Relaxed structures: TaMo3N4

The outermost plane of N on both faces of a (10-10) film of TaMo3N4 was replaced by C, P or As. The film has 24 atoms in its cell. They relaxed, at the in-plane lattice that an earlier step gave it.

A (10-10) film of TaMo3N4, about 7 Å thick, relaxed in PBEsol:
24
Lattice="2.8457 0 0 0 11.4087 0 0 0 19.5703" pbc="T T F"
N 0 9.879 6.614
N 0 7.111 6.655
Mo 1.423 8.492 7.285
Ta 1.423 11.281 7.301
Mo 1.423 5.765 7.443
Mo 1.423 2.854 7.46
N 0 4.26 8.021
N 0 1.404 8.066
N 1.423 7.199 9.009
N 1.423 9.935 8.96
Mo 0 2.858 9.748
Ta 0 0 9.785
Mo 0 5.704 9.785
Mo 0 8.551 9.823
N 1.423 1.474 10.611
N 1.423 4.21 10.561
N 0 7.149 11.549
N 0 10.005 11.504
Mo 1.423 5.643 12.127
Mo 1.423 8.555 12.111
Ta 1.423 0.128 12.269
Mo 1.423 2.917 12.286
N 0 4.298 12.915
N 0 1.529 12.956

A (10-10) film of TaMo3N4, about 7 Å thick, with C for the outermost N, relaxed in PBEsol:
24
Lattice="2.8457 0 0 0 11.4087 0 0 0 19.3414" pbc="T T F"
C 0 7.07 6.535
C 0 9.948 6.479
Mo 1.423 8.532 7.13
Ta 1.423 11.328 7.118
Mo 1.423 5.796 7.262
Mo 1.423 2.871 7.358
N 0 1.452 7.998
N 0 4.229 8.007
N 1.423 9.938 8.821
N 1.423 7.177 8.86
Ta 0 0 9.671
Mo 0 2.862 9.682
Mo 0 5.704 9.671
Mo 0 8.546 9.66
N 1.423 1.471 10.521
N 1.423 4.231 10.481
N 0 7.179 11.335
N 0 9.956 11.343
Mo 1.423 8.538 11.983
Mo 1.423 5.612 12.079
Ta 1.423 0.081 12.223
Mo 1.423 2.876 12.212
C 0 4.338 12.806
C 0 1.461 12.862

A (10-10) film of TaMo3N4, about 7 Å thick, with P for the outermost N, relaxed in PBEsol:
24
Lattice="2.8457 0 0 0 11.4087 0 0 0 19.3414" pbc="T T F"
P 0 10.023 5.708
P 0 6.905 5.806
Mo 1.423 8.504 7.024
Ta 1.423 0.072 7.185
Mo 1.423 5.6 7.336
Mo 1.423 2.867 7.454
N 0 1.504 8.109
N 0 4.192 8.104
N 1.423 7.16 8.733
N 1.423 9.967 8.688
Mo 0 8.547 9.489
Ta 0 0 9.671
Mo 0 5.704 9.671
Mo 0 2.862 9.852
N 1.423 4.249 10.608
N 1.423 1.442 10.653
N 0 7.217 11.237
N 0 9.905 11.233
Mo 1.423 8.541 11.888
Mo 1.423 5.809 12.005
Ta 1.423 11.336 12.156
Mo 1.423 2.905 12.317
P 0 4.504 13.536
P 0 1.386 13.633

A (10-10) film of TaMo3N4, about 7 Å thick, with As for the outermost N, relaxed in PBEsol:
24
Lattice="2.8457 0 0 0 11.4087 0 0 0 19.3414" pbc="T T F"
As 0 10.062 5.372
As 0 6.861 5.492
Mo 1.423 8.499 7.106
Ta 1.423 0.065 7.165
Mo 1.423 5.608 7.348
Mo 1.423 2.855 7.429
N 0 4.217 8.039
N 0 1.495 8.093
N 1.423 7.15 8.75
N 1.423 9.99 8.684
Mo 0 8.551 9.515
Ta 0 0 9.671
Mo 0 5.704 9.671
Mo 0 2.858 9.826
N 1.423 4.259 10.591
N 1.423 1.419 10.657
N 0 9.913 11.248
N 0 7.191 11.302
Mo 1.423 8.554 11.912
Mo 1.423 5.8 11.993
Mo 1.423 2.91 12.235
Ta 1.423 11.344 12.176
As 0 4.548 13.849
As 0 1.347 13.969
